Crystal record: AgInTcCl6 (R3)

This crystal was derived from AgCuTcCl6 (R3; itself made from ReAg2Cl6 by substitution) by replacing Cu by In.

rVV10: plane-wave DFT (VASP), gave the structure
LDA: plane-wave DFT (our DFT code), relaxed for itself

Computing times, on virtual CPUs of a shared Intel Xeon (Granite Rapids) server
Method | k-points | One run
rVV10 (VASP) | 6×6×6 | not given
LDA (our DFT code) | 6×6×6 | 39 s on 1 CPU
r2SCAN+SOC (our DFT code) | 6×6×6 | 8.5 min on 2 CPUs
One run is the wall time to compute the 9-atom cell from scratch, at fixed geometry with those k-points, plus any analysis of its bands, orbitals and charges, which differs between methods.

An atom moved by 1.7 Å as the cell relaxed, so its bonds may not be those that it was built with. The density of states is a broadened average over interpolated bands, and can be 20% or more from the value at the Fermi level itself. The geometry comes from the rVV10 functional, which tends to make lattice constants too large, by up to about 3%.

data_AgInTcCl6
_symmetry_space_group_name_H-M 'R3'
_symmetry_Int_Tables_number 146
_cell_length_a 6.823
_cell_length_b 6.823
_cell_length_c 15.951
_cell_angle_alpha 90
_cell_angle_beta 90
_cell_angle_gamma 120
loop_
_atom_site_label
_atom_site_fract_x
_atom_site_fract_y
_atom_site_fract_z
Cl1 0.0316 0.6485 0.2497
Cl2 0.0473 0.3673 0.082
In1 0 0 0.8239
Tc1 0 0 0.4988
Ag1 0 0 0.1822

Formation energy (eV/atom): rVV10 gives −0.874, LDA gives −0.886
Volume per atom (Å³): rVV10 gives 23.82, LDA gives 21.70
Density of states at E_F (states/eV per atom): rVV10 gives 0.85, LDA gives 0.79

It has no band gap in rVV10, and the states at the Fermi level are mainly Tc d.